Relaxed structures: V5CAs3

In V5CAs3, one V atom in 20 (8-fold site) was replaced by Mn or Mo. All runs used one cell of 36 atoms, in which the atoms and the lattice relaxed.

V5CAs3 (P63/mcm), relaxed in r2SCAN (VASP):
{"group": "P6_3/mcm", "cell": {"a": 7.103, "c": 5.231}, "sites": [["As", "6g", 0, 0.4023, 0.75], ["C", "2b", 0, 0, 0], ["V", "4d", "1/3", "2/3", 0], ["V", "6g", 0, 0.2236, 0.25]]}

V5CAs3 (P63/mcm), relaxed in PBEsol (GPAW):
{"group": "P6_3/mcm", "cell": {"a": 7.077, "c": 5.185}, "sites": [["As", "6g", 0, 0.4024, 0.75], ["C", "2b", 0, 0, 0], ["V", "4d", "1/3", "2/3", 0], ["V", "6g", 0, 0.2249, 0.25]]}

V5CAs3 (P63/mcm), relaxed in BEEF-vdW (VASP):
{"group": "P6_3/mcm", "cell": {"a": 7.147, "c": 5.241}, "sites": [["As", "6g", 0, 0.4024, 0.75], ["C", "2b", 0, 0, 0], ["V", "4d", "1/3", "2/3", 0], ["V", "6g", 0, 0.2239, 0.25]]}

Mn substituting for V (8-fold site) in V5CAs3 (P63/mcm), 1 in 20, spin-polarized, relaxed in r2SCAN (VASP):
{"group": "P312", "cell": {"a": 7.096, "c": 10.541}, "sites": [["As", "6l", 0.0005, 0.4042, 0.3755], ["As", "6l", 0.4052, 0.0005, 0.8733], ["C", "1a", 0, 0, 0], ["C", "1b", 0, 0, 0.5], ["C", "2g", 0, 0, 0.2503], ["Mn", "1c", "1/3", "2/3", 0], ["V", "1d", "1/3", "2/3", 0.5], ["V", "1e", "2/3", "1/3", 0], ["V", "1f", "2/3", "1/3", 0.5], ["V", "2h", "1/3", "2/3", 0.2502], ["V", "2i", "2/3", "1/3", 0.2515], ["V", "6l", 0.0001, 0.2239, 0.6246], ["V", "6l", 0.0012, 0.224, 0.1252]]}

Mn substituting for V (8-fold site) in V5CAs3 (P63/mcm), 1 in 20, spin-polarized, relaxed in PBEsol (GPAW):
{"group": "P312", "cell": {"a": 7.059, "c": 10.409}, "sites": [["As", "6l", 0.0027, 0.4058, 0.8755], ["As", "6l", 0.4033, 0.0004, 0.3751], ["C", "1a", 0, 0, 0], ["C", "1b", 0, 0, 0.5], ["C", "2g", 0, 0, 0.2499], ["Mn", "1c", "1/3", "2/3", 0], ["V", "1d", "1/3", "2/3", 0.5], ["V", "1e", "2/3", "1/3", 0], ["V", "1f", "2/3", "1/3", 0.5], ["V", "2h", "1/3", "2/3", 0.2508], ["V", "2i", "2/3", "1/3", 0.2501], ["V", "6l", 0.2252, 0.0002, 0.625], ["V", "6l", 0.2254, 0.0009, 0.1249]]}

Mn substituting for V (8-fold site) in V5CAs3 (P63/mcm), 1 in 20, spin-polarized, relaxed in BEEF-vdW (VASP):
{"group": "P312", "cell": {"a": 7.132, "c": 10.532}, "sites": [["As", "6l", 0.0014, 0.4052, 0.8746], ["As", "6l", 0.4031, 0.0001, 0.3753], ["C", "1a", 0, 0, 0], ["C", "1b", 0, 0, 0.5], ["C", "2g", 0, 0, 0.2501], ["Mn", "1c", "1/3", "2/3", 0], ["V", "1d", "1/3", "2/3", 0.5], ["V", "1e", "2/3", "1/3", 0], ["V", "1f", "2/3", "1/3", 0.5], ["V", "2h", "1/3", "2/3", 0.2508], ["V", "2i", "2/3", "1/3", 0.2508], ["V", "6l", 0.2238, 0.0001, 0.125], ["V", "6l", 0.2241, 0.0001, 0.6249]]}

Mo substituting for V (8-fold site) in V5CAs3 (P63/mcm), 1 in 20, relaxed in r2SCAN (VASP):
{"group": "P312", "cell": {"a": 7.116, "c": 10.501}, "sites": [["As", "6l", 0.4014, 0.0005, 0.3765], ["As", "6l", 0.4037, 0.0038, 0.8716], ["C", "1a", 0, 0, 0], ["C", "1b", 0, 0, 0.5], ["C", "2g", 0, 0, 0.2504], ["Mo", "1c", "1/3", "2/3", 0], ["V", "1d", "1/3", "2/3", 0.5], ["V", "1e", "2/3", "1/3", 0], ["V", "1f", "2/3", "1/3", 0.5], ["V", "2h", "1/3", "2/3", 0.2553], ["V", "2i", "2/3", "1/3", 0.2529], ["V", "6l", 0.0002, 0.2238, 0.6244], ["V", "6l", 0.0008, 0.2232, 0.126]]}

Mo substituting for V (8-fold site) in V5CAs3 (P63/mcm), 1 in 20, relaxed in PBEsol (GPAW):
{"group": "P312", "cell": {"a": 7.089, "c": 10.409}, "sites": [["As", "6l", 0.4016, 0.0005, 0.3764], ["As", "6l", 0.4039, 0.0037, 0.8718], ["C", "1a", 0, 0, 0], ["C", "1b", 0, 0, 0.5], ["C", "2g", 0, 0, 0.2504], ["Mo", "1c", "1/3", "2/3", 0], ["V", "1d", "1/3", "2/3", 0.5], ["V", "1e", "2/3", "1/3", 0], ["V", "1f", "2/3", "1/3", 0.5], ["V", "2h", "1/3", "2/3", 0.2548], ["V", "2i", "2/3", "1/3", 0.2527], ["V", "6l", 0.0001, 0.2248, 0.6246], ["V", "6l", 0.0007, 0.2246, 0.1259]]}

Mo substituting for V (8-fold site) in V5CAs3 (P63/mcm), 1 in 20, relaxed in BEEF-vdW (VASP):
{"group": "P312", "cell": {"a": 7.16, "c": 10.52}, "sites": [["As", "6l", 0.4016, 0.0005, 0.3764], ["As", "6l", 0.4038, 0.004, 0.8717], ["C", "1a", 0, 0, 0], ["C", "1b", 0, 0, 0.5], ["C", "2g", 0, 0, 0.2504], ["Mo", "1c", "1/3", "2/3", 0], ["V", "1d", "1/3", "2/3", 0.5], ["V", "1e", "2/3", "1/3", 0], ["V", "1f", "2/3", "1/3", 0.5], ["V", "2h", "1/3", "2/3", 0.255], ["V", "2i", "2/3", "1/3", 0.2527], ["V", "6l", 0.0001, 0.2239, 0.6245], ["V", "6l", 0.001, 0.2237, 0.126]]}
